Relaxed structures: Mg14CuBi

The amount of Al in Mg14CuBi was varied, by putting it in place of one Mg atom (next to 12 Mg) in cells of 48 and 16 atoms. In each cell the atoms and the lattice relaxed.

Mg14CuBi (P-6m2), relaxed in r2SCAN+D3(BJ):
{"group": "P-6m2", "cell": {"a": 6.24, "c": 10.142}, "sites": [["Bi", "1b", 0, 0, 0.5], ["Cu", "1a", 0, 0, 0], ["Mg", "2i", "2/3", "1/3", 0.2515], ["Mg", "3j", 0.5024, 0.0049, 0], ["Mg", "3k", 0.0019, 0.501, 0.5], ["Mg", "6n", 0.1653, 0.3307, 0.2359]]}

Mg14CuBi (P-6m2), relaxed in HSE12s:
{"group": "P-6m2", "cell": {"a": 6.339, "c": 10.306}, "sites": [["Bi", "1b", 0, 0, 0.5], ["Cu", "1a", 0, 0, 0], ["Mg", "2i", "2/3", "1/3", 0.2513], ["Mg", "3j", 0.5023, 0.0047, 0], ["Mg", "3k", 0.001, 0.5005, 0.5], ["Mg", "6n", 0.1659, 0.3318, 0.2379]]}

Al substituting for Mg (next to 12 Mg) in Mg14CuBi (P-6m2), 2.38% Al, relaxed in r2SCAN:
{"group": "P31m", "cell": {"a": 10.902, "c": 10.158}, "sites": [["Al", "1a", 0, 0, 0.7491], ["Bi", "3c", 0, 0.3344, 0.5012], ["Cu", "3c", 0, 0.3353, 0.9993], ["Mg", "1a", 0, 0, 0.252], ["Mg", "2b", "1/3", "2/3", 0.2506], ["Mg", "2b", "1/3", "2/3", 0.7486], ["Mg", "3c", 0, 0.4986, 0.2336], ["Mg", "3c", 0, 0.5002, 0.7648], ["Mg", "3c", 0, 0.8345, 0.5043], ["Mg", "3c", 0, 0.8381, 0.998], ["Mg", "6d", 0.1619, 0.3296, 0.7642], ["Mg", "6d", 0.1651, 0.3327, 0.2364], ["Mg", "6d", 0.1659, 0.6675, 0.4999], ["Mg", "6d", 0.1707, 0.6704, 0.9991]]}

Al substituting for Mg (next to 12 Mg) in Mg14CuBi (P-6m2), 2.38% Al, relaxed in PBEsol:
{"group": "P31m", "cell": {"a": 10.884, "c": 10.144}, "sites": [["Al", "1a", 0, 0, 0.7499], ["Bi", "3c", 0, 0.3347, 0.5008], ["Cu", "3c", 0, 0.3348, 0.9993], ["Mg", "1a", 0, 0, 0.2525], ["Mg", "2b", "1/3", "2/3", 0.2511], ["Mg", "2b", "1/3", "2/3", 0.748], ["Mg", "3c", 0, 0.4981, 0.2324], ["Mg", "3c", 0, 0.4998, 0.7657], ["Mg", "3c", 0, 0.8346, 0.5047], ["Mg", "3c", 0, 0.8385, 0.9982], ["Mg", "6d", 0.1615, 0.3296, 0.7647], ["Mg", "6d", 0.1648, 0.3327, 0.2358], ["Mg", "6d", 0.1656, 0.6676, 0.4998], ["Mg", "6d", 0.1716, 0.671, 0.999]]}

Al substituting for Mg (next to 12 Mg) in Mg14CuBi (P-6m2), 2.38% Al, relaxed in r2SCAN+D3(BJ):
{"group": "P31m", "cell": {"a": 10.807, "c": 10.069}, "sites": [["Al", "1a", 0, 0, 0.2511], ["Bi", "3c", 0, 0.6656, 0.4989], ["Cu", "3c", 0, 0.6641, 0.0005], ["Mg", "1a", 0, 0, 0.7479], ["Mg", "2b", "1/3", "2/3", 0.2515], ["Mg", "2b", "1/3", "2/3", 0.7492], ["Mg", "3c", 0, 0.1619, 0.002], ["Mg", "3c", 0, 0.1656, 0.496], ["Mg", "3c", 0, 0.4996, 0.2356], ["Mg", "3c", 0, 0.5012, 0.7658], ["Mg", "6d", 0.1621, 0.8324, 0.2358], ["Mg", "6d", 0.1652, 0.8325, 0.7637], ["Mg", "6d", 0.1658, 0.4983, 0.5002], ["Mg", "6d", 0.1703, 0.5005, 0.0009]]}

Al substituting for Mg (next to 12 Mg) in Mg14CuBi (P-6m2), 2.38% Al, relaxed in HSE06:
{"group": "P31m", "cell": {"a": 10.96, "c": 10.208}, "sites": [["Al", "1a", 0, 0, 0.7487], ["Bi", "3c", 0, 0.3344, 0.5017], ["Cu", "3c", 0, 0.3368, 0.9994], ["Mg", "1a", 0, 0, 0.2515], ["Mg", "2b", "1/3", "2/3", 0.2507], ["Mg", "2b", "1/3", "2/3", 0.7485], ["Mg", "3c", 0, 0.4994, 0.2352], ["Mg", "3c", 0, 0.5016, 0.7631], ["Mg", "3c", 0, 0.8347, 0.504], ["Mg", "3c", 0, 0.8381, 0.9979], ["Mg", "6d", 0.1621, 0.3297, 0.7635], ["Mg", "6d", 0.1656, 0.3329, 0.2372], ["Mg", "6d", 0.1661, 0.6678, 0.4998], ["Mg", "6d", 0.1702, 0.6693, 0.999]]}

Al substituting for Mg (next to 12 Mg) in Mg14CuBi (P-6m2), 2.38% Al, relaxed in HSE12s:
{"group": "P31m", "cell": {"a": 10.974, "c": 10.228}, "sites": [["Al", "1a", 0, 0, 0.7487], ["Bi", "3c", 0, 0.3343, 0.5017], ["Cu", "3c", 0, 0.3367, 0.9994], ["Mg", "1a", 0, 0, 0.2512], ["Mg", "2b", "1/3", "2/3", 0.2506], ["Mg", "2b", "1/3", "2/3", 0.7488], ["Mg", "3c", 0, 0.4996, 0.2362], ["Mg", "3c", 0, 0.5018, 0.7623], ["Mg", "3c", 0, 0.8349, 0.5039], ["Mg", "3c", 0, 0.8379, 0.9977], ["Mg", "6d", 0.1623, 0.3296, 0.7626], ["Mg", "6d", 0.1658, 0.3329, 0.2381], ["Mg", "6d", 0.1663, 0.6678, 0.4999], ["Mg", "6d", 0.1699, 0.6692, 0.9991]]}

Al substituting for Mg (next to 12 Mg) in Mg14CuBi (P-6m2), 7.14% Al, relaxed in r2SCAN:
{"group": "P3m1", "cell": {"a": 6.263, "c": 10.096}, "sites": [["Al", "1a", 0, 0, 0.2506], ["Bi", "1b", "1/3", "2/3", 0.4976], ["Cu", "1b", "1/3", "2/3", 0.0004], ["Mg", "1a", 0, 0, 0.7492], ["Mg", "3d", 0.0021, 0.501, 0.7653], ["Mg", "3d", 0.0052, 0.5026, 0.2358], ["Mg", "3d", 0.3253, 0.1626, 0.0039], ["Mg", "3d", 0.3325, 0.1662, 0.4957]]}

Al substituting for Mg (next to 12 Mg) in Mg14CuBi (P-6m2), 7.14% Al, relaxed in PBEsol:
{"group": "P3m1", "cell": {"a": 6.254, "c": 10.084}, "sites": [["Al", "1a", 0, 0, 0.2504], ["Bi", "1b", "1/3", "2/3", 0.499], ["Cu", "1b", "1/3", "2/3", 0.0005], ["Mg", "1a", 0, 0, 0.7485], ["Mg", "3d", 0.0026, 0.5013, 0.7659], ["Mg", "3d", 0.0061, 0.5031, 0.2355], ["Mg", "3d", 0.3245, 0.1623, 0.0037], ["Mg", "3d", 0.3326, 0.1663, 0.4954]]}

Al substituting for Mg (next to 12 Mg) in Mg14CuBi (P-6m2), 7.14% Al, relaxed in r2SCAN+D3(BJ):
{"group": "P3m1", "cell": {"a": 6.208, "c": 10.009}, "sites": [["Al", "1a", 0, 0, 0.2508], ["Bi", "1b", "1/3", "2/3", 0.4979], ["Cu", "1b", "1/3", "2/3", 0], ["Mg", "1a", 0, 0, 0.7491], ["Mg", "3d", 0.0019, 0.5009, 0.7651], ["Mg", "3d", 0.0049, 0.5025, 0.2359], ["Mg", "3d", 0.3254, 0.1627, 0.0038], ["Mg", "3d", 0.3327, 0.1664, 0.496]]}

Al substituting for Mg (next to 12 Mg) in Mg14CuBi (P-6m2), 7.14% Al, relaxed in HSE06:
{"group": "P3m1", "cell": {"a": 6.293, "c": 10.155}, "sites": [["Al", "1a", 0, 0, 0.2509], ["Bi", "1b", "1/3", "2/3", 0.4967], ["Cu", "1b", "1/3", "2/3", 0.9997], ["Mg", "1a", 0, 0, 0.7494], ["Mg", "3d", 0.0013, 0.5007, 0.7643], ["Mg", "3d", 0.0046, 0.5023, 0.2368], ["Mg", "3d", 0.3252, 0.1626, 0.0041], ["Mg", "3d", 0.3323, 0.1662, 0.496]]}

Al substituting for Mg (next to 12 Mg) in Mg14CuBi (P-6m2), 7.14% Al, relaxed in HSE12s:
{"group": "P3m1", "cell": {"a": 6.3, "c": 10.174}, "sites": [["Al", "1a", 0, 0, 0.2507], ["Bi", "1b", "1/3", "2/3", 0.4966], ["Cu", "1b", "1/3", "2/3", 0.9996], ["Mg", "1a", 0, 0, 0.7496], ["Mg", "3d", 0.0008, 0.5004, 0.7634], ["Mg", "3d", 0.0041, 0.502, 0.2377], ["Mg", "3d", 0.3255, 0.1627, 0.0041], ["Mg", "3d", 0.332, 0.166, 0.496]]}
